Relaxed structures: Ga4TeSe2S

In Ga4TeSe2S, one S atom in 4 was replaced by Cl, As or Sb. All runs used one cell of 32 atoms, in which the atoms and the lattice relaxed.

Ga4TeSe2S (P3m1), relaxed in r2SCAN+D3(BJ) (VASP):
{"group": "P3m1", "cell": {"a": 3.799, "c": 16.065}, "sites": [["Ga", "1a", 0, 0, 0.4383], ["Ga", "1a", 0, 0, 0.5893], ["Ga", "1b", "1/3", "2/3", 0.0679], ["Ga", "1b", "1/3", "2/3", 0.9168], ["S", "1b", "1/3", "2/3", 0.6497], ["Se", "1c", "2/3", "1/3", 0.1389], ["Se", "1c", "2/3", "1/3", 0.8464], ["Te", "1b", "1/3", "2/3", 0.3527]]}

Ga4TeSe2S (P3m1), relaxed in rev-vdW-DF2 (VASP):
{"group": "P3m1", "cell": {"a": 3.836, "c": 16.012}, "sites": [["Ga", "1b", "1/3", "2/3", 0.4095], ["Ga", "1b", "1/3", "2/3", 0.5623], ["Ga", "1c", "2/3", "1/3", 0.0845], ["Ga", "1c", "2/3", "1/3", 0.9314], ["S", "1c", "2/3", "1/3", 0.3479], ["Se", "1a", 0, 0, 0.1565], ["Se", "1a", 0, 0, 0.8586], ["Te", "1c", "2/3", "1/3", 0.6494]]}

Cl substituting for S in Ga4TeSe2S (P3m1), 1 in 4, spin-polarized, relaxed in r2SCAN+D3(BJ) (VASP):
{"group": "P3m1", "cell": {"a": 7.657, "c": 16.015}, "sites": [["Cl", "1a", 0, 0, 0.6401], ["Ga", "1a", 0, 0, 0.0689], ["Ga", "1a", 0, 0, 0.9171], ["Ga", "1b", "1/3", "2/3", 0.4386], ["Ga", "1b", "1/3", "2/3", 0.5917], ["Ga", "3d", 0.0004, 0.5002, 0.917], ["Ga", "3d", 0.0005, 0.5003, 0.069], ["Ga", "3d", 0.3429, 0.1715, 0.4367], ["Ga", "3d", 0.3752, 0.1876, 0.5863], ["S", "3d", 0.5011, 0.0022, 0.6537], ["Se", "1c", "2/3", "1/3", 0.1389], ["Se", "1c", "2/3", "1/3", 0.8476], ["Se", "3d", 0.1665, 0.333, 0.847], ["Se", "3d", 0.1665, 0.333, 0.1394], ["Te", "1a", 0, 0, 0.3591], ["Te", "3d", 0.0031, 0.5016, 0.3502]]}

Cl substituting for S in Ga4TeSe2S (P3m1), 1 in 4, spin-polarized, relaxed in rev-vdW-DF2 (VASP):
{"group": "P3m1", "cell": {"a": 7.735, "c": 15.953}, "sites": [["Cl", "1a", 0, 0, 0.6428], ["Ga", "1a", 0, 0, 0.0698], ["Ga", "1a", 0, 0, 0.9161], ["Ga", "1b", "1/3", "2/3", 0.4377], ["Ga", "1b", "1/3", "2/3", 0.5931], ["Ga", "3d", 0.0003, 0.5001, 0.916], ["Ga", "3d", 0.0005, 0.5003, 0.0699], ["Ga", "3d", 0.3428, 0.1714, 0.4355], ["Ga", "3d", 0.3715, 0.1857, 0.5875], ["S", "3d", 0.5023, 0.0046, 0.6561], ["Se", "1c", "2/3", "1/3", 0.1417], ["Se", "1c", "2/3", "1/3", 0.845], ["Se", "3d", 0.1664, 0.3329, 0.1422], ["Se", "3d", 0.1665, 0.333, 0.8444], ["Te", "1a", 0, 0, 0.3564], ["Te", "3d", 0.0033, 0.5017, 0.3475]]}

As substituting for S in Ga4TeSe2S (P3m1), 1 in 4, spin-polarized, relaxed in r2SCAN+D3(BJ) (VASP):
{"group": "P3m1", "cell": {"a": 7.605, "c": 15.965}, "sites": [["As", "1a", 0, 0, 0.665], ["Ga", "1a", 0, 0, 0.067], ["Ga", "1a", 0, 0, 0.9146], ["Ga", "1b", "1/3", "2/3", 0.4376], ["Ga", "1b", "1/3", "2/3", 0.59], ["Ga", "3d", 0.0001, 0.5, 0.0671], ["Ga", "3d", 0.0001, 0.5, 0.9147], ["Ga", "3d", 0.3248, 0.1624, 0.5938], ["Ga", "3d", 0.3357, 0.1678, 0.441], ["S", "3d", 0.5, 0.0001, 0.6473], ["Se", "1c", "2/3", "1/3", 0.1383], ["Se", "1c", "2/3", "1/3", 0.8443], ["Se", "3d", 0.1667, 0.3334, 0.1383], ["Se", "3d", 0.1668, 0.3335, 0.8446], ["Te", "1a", 0, 0, 0.3525], ["Te", "3d", 0.5006, 0.0012, 0.35]]}

As substituting for S in Ga4TeSe2S (P3m1), 1 in 4, spin-polarized, relaxed in rev-vdW-DF2 (VASP):
{"group": "P3m1", "cell": {"a": 7.673, "c": 15.943}, "sites": [["As", "1a", 0, 0, 0.6684], ["Ga", "1a", 0, 0, 0.0686], ["Ga", "1a", 0, 0, 0.9147], ["Ga", "1b", "1/3", "2/3", 0.4362], ["Ga", "1b", "1/3", "2/3", 0.5904], ["Ga", "3d", 0.3235, 0.1618, 0.594], ["Ga", "3d", 0.3361, 0.168, 0.4396], ["Ga", "3d", 0.5, 0, 0.9145], ["Ga", "3d", 0.5, 0, 0.0685], ["S", "3d", 0.5001, 0.0003, 0.6488], ["Se", "1c", "2/3", "1/3", 0.1415], ["Se", "1c", "2/3", "1/3", 0.8423], ["Se", "3d", 0.1667, 0.3333, 0.8427], ["Se", "3d", 0.1667, 0.3335, 0.1415], ["Te", "1a", 0, 0, 0.3494], ["Te", "3d", 0.5005, 0.001, 0.3467]]}

Sb substituting for S in Ga4TeSe2S (P3m1), 1 in 4, spin-polarized, relaxed in r2SCAN+D3(BJ) (VASP):
{"group": "P3m1", "cell": {"a": 7.692, "c": 15.924}, "sites": [["Ga", "1a", 0, 0, 0.0706], ["Ga", "1a", 0, 0, 0.9179], ["Ga", "1b", "1/3", "2/3", 0.433], ["Ga", "1b", "1/3", "2/3", 0.5856], ["Ga", "3d", 0.3368, 0.1684, 0.4364], ["Ga", "3d", 0.3392, 0.1696, 0.5896], ["Ga", "3d", 0.5, 0, 0.07], ["Ga", "3d", 0.5004, 0.0007, 0.917], ["S", "3d", 0.5001, 0.0002, 0.6446], ["Sb", "1a", 0, 0, 0.6682], ["Se", "1c", "2/3", "1/3", 0.1399], ["Se", "1c", "2/3", "1/3", 0.8468], ["Se", "3d", 0.1665, 0.333, 0.8479], ["Se", "3d", 0.1669, 0.3338, 0.1401], ["Te", "1a", 0, 0, 0.3539], ["Te", "3d", 0.5005, 0.001, 0.3492]]}

Sb substituting for S in Ga4TeSe2S (P3m1), 1 in 4, spin-polarized, relaxed in rev-vdW-DF2 (VASP):
{"group": "P3m1", "cell": {"a": 7.763, "c": 15.875}, "sites": [["Ga", "1a", 0, 0, 0.0729], ["Ga", "1a", 0, 0, 0.9183], ["Ga", "1b", "1/3", "2/3", 0.4305], ["Ga", "1b", "1/3", "2/3", 0.5854], ["Ga", "3d", 0.3354, 0.1677, 0.5901], ["Ga", "3d", 0.3364, 0.1682, 0.435], ["Ga", "3d", 0.5001, 0.0002, 0.0714], ["Ga", "3d", 0.5004, 0.0007, 0.9164], ["S", "3d", 0.5002, 0.0003, 0.6454], ["Sb", "1a", 0, 0, 0.6731], ["Se", "1c", "2/3", "1/3", 0.1433], ["Se", "1c", "2/3", "1/3", 0.8443], ["Se", "3d", 0.1662, 0.3325, 0.8459], ["Se", "3d", 0.1672, 0.3344, 0.1437], ["Te", "1a", 0, 0, 0.3503], ["Te", "3d", 0.5009, 0.0018, 0.346]]}
